Relaxed structures: Ge3SiO8

A uniaxial stress strained Ge3SiO8 along [100]. Positive strain is tensile. Indices refer to the conventional cell of the ordered crystal (C2/m). On the tetragonal axes of the simpler crystal in which Si and Ge aren't told apart, [100] is of the type <100>. The atoms and the rest of the lattice relaxed, so that the only stress is the imposed one.

Ge3SiO8 (C2/m), +0.75% uniaxial strain along [100], relaxed in PBEsol (Quantum ESPRESSO):
{"group": "C2/m", "cell": {"a": 8.79, "b": 5.665, "c": 4.362, "beta": 90.19}, "sites": [["Ge", "2a", 0, 0, 0], ["Ge", "4f", 0.25, 0.25, 0.5], ["O", "4i", 0.1501, 0, 0.3116], ["O", "4i", 0.1529, 0.5, 0.2906], ["O", "8j", 0.0937, 0.2623, 0.8091], ["Si", "2b", 0, 0.5, 0]]}

Ge3SiO8 (C2/m), +1.5% uniaxial strain along [100], relaxed in PBEsol (Quantum ESPRESSO):
{"group": "C2/m", "cell": {"a": 8.855, "b": 5.658, "c": 4.348, "beta": 90.19}, "sites": [["Ge", "2a", 0, 0, 0], ["Ge", "4f", 0.25, 0.25, 0.5], ["O", "4i", 0.1514, 0, 0.3092], ["O", "4i", 0.154, 0.5, 0.2887], ["O", "8j", 0.0925, 0.2623, 0.8069], ["Si", "2b", 0, 0.5, 0]]}

Ge3SiO8 (C2/m), +2.25% uniaxial strain along [100], relaxed in PBEsol (Quantum ESPRESSO):
{"group": "C2/m", "cell": {"a": 8.921, "b": 5.65, "c": 4.334, "beta": 90.18}, "sites": [["Ge", "2a", 0, 0, 0], ["Ge", "4f", 0.25, 0.25, 0.5], ["O", "4i", 0.1526, 0, 0.307], ["O", "4i", 0.1549, 0.5, 0.2871], ["O", "8j", 0.0914, 0.2622, 0.805], ["Si", "2b", 0, 0.5, 0]]}

Ge3SiO8 (C2/m), +2.25% uniaxial strain along [100], other dimensions held, relaxed in PBEsol (Quantum ESPRESSO):
{"group": "C2/m", "cell": {"a": 8.921, "b": 5.671, "c": 4.376, "beta": 90.23}, "sites": [["Ge", "2a", 0, 0, 0], ["Ge", "4f", 0.25, 0.25, 0.5], ["O", "4i", 0.1517, 0, 0.3098], ["O", "4i", 0.1542, 0.5, 0.2898], ["O", "8j", 0.0922, 0.2623, 0.8079], ["Si", "2b", 0, 0.5, 0]]}
